Relaxed structures: In2AlGaSe2Te2

In a sheet of In2AlGaSe2Te2, every In atom was replaced by Na, Au or Tl. Each began in the structure of In2AlGaSe2Te2, and the atoms and the in-plane lattice relaxed within its symmetry.

A sheet of In2AlGaSe2Te2, relaxed in PBEsol (GPAW):
8
Lattice="3.9988 0 0 0 6.9442 0 0 0 18.2678" pbc="T T F"
Te 1.999 3.459 6.548
Te 0 6.942 6.518
Al 0 2.278 7.786
In 1.999 5.806 8.116
In 0 2.322 10.45
Ga 1.999 5.755 10.715
Se 0 6.885 11.747
Se 1.999 3.514 11.767

A sheet of In2AlGaSe2Te2, relaxed in SCAN (VASP):
8
Lattice="4.0249 0 0 0 7.0121 0 0 0 18.2678" pbc="T T F"
Te 2.012 3.49 6.553
Te 0 7.011 6.551
Al 0 2.305 7.763
In 2.012 5.848 8.137
In 0 2.364 10.436
Ga 2.012 5.797 10.733
Se 0 6.954 11.715
Se 2.012 3.555 11.758

A sheet of Na2AlGaSe2Te2, unstable to distortion according to a learned potential, relaxed in PBEsol (GPAW):
8
Lattice="3.8579 0 0 0 7.168 0 0 0 18.4504" pbc="T T F"
Te 0 6.369 6.075
Na 1.929 4.198 6.686
Al 0 7.031 8.51
Te 1.929 1.895 8.732
Se 1.929 5.778 9.928
Na 0 3.676 10.77
Ga 1.929 0.741 11.163
Se 0 1.298 12.492

A sheet of Au2AlGaSe2Te2, relaxed in PBEsol (GPAW):
8
Lattice="3.8533 0 0 0 6.8341 0 0 0 18.0705" pbc="T T F"
Te 0 0.985 6.044
Al 0 2.786 7.937
Te 1.927 4.576 7.861
Au 1.927 0.742 7.962
Au 0 1.201 9.849
Ga 1.927 4.499 10.541
Se 1.927 2.173 11.265
Se 0 5.746 11.341

A sheet of Tl2AlGaSe2Te2, relaxed in PBEsol (GPAW):
8
Lattice="4.0212 0 0 0 7.0431 0 0 0 18.3056" pbc="T T F"
Te 0 6.968 6.51
Te 2.011 3.577 6.558
Al 0 2.264 7.574
Tl 2.011 5.948 8.324
Tl 0 2.395 10.257
Ga 2.011 5.802 10.96
Se 2.011 3.524 11.787
Se 0 7.01 11.793

A sheet of Tl2AlGaSe2Te2, relaxed in SCAN (VASP):
8
Lattice="4.0427 0 0 0 7.13 0 0 0 18.3056" pbc="T T F"
Te 0 7.062 6.529
Te 2.021 3.608 6.578
Al 0 2.285 7.543
Tl 2.021 6.027 8.344
Tl 0 2.443 10.233
Ga 2.021 5.864 10.991
Se 2.021 3.587 11.773
Se 0 7.075 11.773

A sheet of Au2AlGaSe2Te2, held on the lattice of In2AlGaSe2Te2, relaxed in PBEsol (GPAW):
8
Lattice="4.0006 0 0 0 6.9432 0 0 0 18.2678" pbc="T T F"
Te 0 0.146 6.468
Au 2 5.619 7.512
Te 2 2.997 7.572
Al 0 1.645 8.632
Ga 2 5.667 9.995
Se 0 0.211 10.646
Au 0 2.723 11.053
Se 2 4.062 11.768
